Relaxed structures: CsYCdSe3

The amount of Al in CsYCdSe3 was varied, by putting it in place of one Cd atom in cells of 36 and 24 atoms. In each cell the atoms and the lattice relaxed.

Al substituting for Cd in CsYCdSe3 (Cmcm), 16.7% Al, relaxed in r2SCAN (VASP):
{"group": "Amm2", "cell": {"a": 11.16, "b": 12.783, "c": 16.148}, "sites": [["Al", "2b", 0.5, 0, 0.8685], ["Cd", "2a", 0, 0, 0.7906], ["Cd", "4d", 0, 0.1669, 0.2926], ["Cd", "4e", 0.5, 0.169, 0.3742], ["Cs", "2a", 0, 0, 0.08], ["Cs", "2b", 0.5, 0, 0.5856], ["Cs", "4d", 0, 0.1655, 0.5771], ["Cs", "4e", 0.5, 0.1711, 0.0932], ["Se", "2a", 0, 0, 0.3922], ["Se", "2b", 0.5, 0, 0.2751], ["Se", "4c", 0.2045, 0, 0.7145], ["Se", "4c", 0.3203, 0, 0.9466], ["Se", "4d", 0, 0.165, 0.8941], ["Se", "4e", 0.5, 0.1525, 0.7794], ["Se", "8f", 0.2045, 0.167, 0.2143], ["Se", "8f", 0.2956, 0.168, 0.4522], ["Y", "4c", 0.2513, 0, 0.3343], ["Y", "8f", 0.2465, 0.1686, 0.8325]]}

Al substituting for Cd in CsYCdSe3 (Cmcm), 16.7% Al, relaxed in PBE (VASP):
{"group": "Amm2", "cell": {"a": 11.202, "b": 12.901, "c": 16.394}, "sites": [["Al", "2b", 0.5, 0, 0.8652], ["Cd", "2a", 0, 0, 0.794], ["Cd", "4d", 0, 0.1664, 0.2954], ["Cd", "4e", 0.5, 0.1696, 0.3702], ["Cs", "2a", 0, 0, 0.082], ["Cs", "2b", 0.5, 0, 0.5826], ["Cs", "4d", 0, 0.1654, 0.5791], ["Cs", "4e", 0.5, 0.1704, 0.0906], ["Se", "2a", 0, 0, 0.3946], ["Se", "2b", 0.5, 0, 0.2731], ["Se", "4c", 0.2048, 0, 0.7172], ["Se", "4c", 0.3202, 0, 0.9444], ["Se", "4d", 0, 0.1654, 0.8961], ["Se", "4e", 0.5, 0.1519, 0.7767], ["Se", "8f", 0.2051, 0.1668, 0.2168], ["Se", "8f", 0.2956, 0.1679, 0.4503], ["Y", "4c", 0.2518, 0, 0.335], ["Y", "8f", 0.2467, 0.1691, 0.8327]]}

Al substituting for Cd in CsYCdSe3 (Cmcm), 25% Al, relaxed in r2SCAN (VASP):
24
Lattice="-2.141 8.0625 0 8.563 -0.0002 0 -4.2815 0.0001 -11.1306" pbc="T T T"
Se 2.135 1.931 -10.621
Se -2.133 1.825 -10.353
Al -2.134 0.546 -8.348
Cd 2.132 0.588 -8.348
Cs 4.241 4.089 -8.348
Cs 0.034 4.206 -8.348
Se -2.334 7.177 -8.348
Se 2.329 7.198 -8.348
Se -2.133 1.825 -6.343
Se 2.135 1.931 -6.075
Y 4.239 0.002 -5.55
Y -2.098 8.059 -5.551
Se 0.001 6.14 -5.066
Se 4.281 6.165 -5.057
Se 0 0.981 -2.782
Se 4.282 0.981 -2.783
Cs 2.141 3.96 -2.807
Cs 6.423 3.96 -2.759
Cd 0 7.409 -2.779
Cd 4.282 7.409 -2.786
Se 4.282 6.14 -0.5
Se -0.001 6.165 -0.508
Y 8.521 0.002 -0.015
Y 2.184 8.059 -0.014

Al substituting for Cd in CsYCdSe3 (Cmcm), 25% Al, relaxed in PBE (VASP):
24
Lattice="-2.1552 8.1938 0 8.6155 -0.0014 0 -4.3078 0.0007 -11.1728" pbc="T T T"
Se 2.15 1.933 -10.666
Se -2.148 1.821 -10.389
Al -2.149 0.508 -8.38
Cd 2.145 0.565 -8.38
Cs 4.274 4.116 -8.38
Cs 0.027 4.222 -8.38
Se -2.342 7.262 -8.38
Se 2.335 7.278 -8.38
Se -2.148 1.821 -6.37
Se 2.15 1.933 -6.093
Y 0.043 -0.001 -5.569
Y 4.265 0.002 -5.57
Se -0.002 6.273 -5.088
Se 4.307 6.296 -5.077
Cs 2.156 4.064 -2.857
Se 0.001 1.029 -2.792
Se 4.308 1.028 -2.794
Cd -0.001 7.572 -2.789
Cd 4.307 7.572 -2.797
Cs 6.464 4.063 -2.729
Se 0 6.297 -0.509
Se 4.305 6.272 -0.499
Y 4.351 -0.002 -0.017
Y 8.573 0.002 -0.017
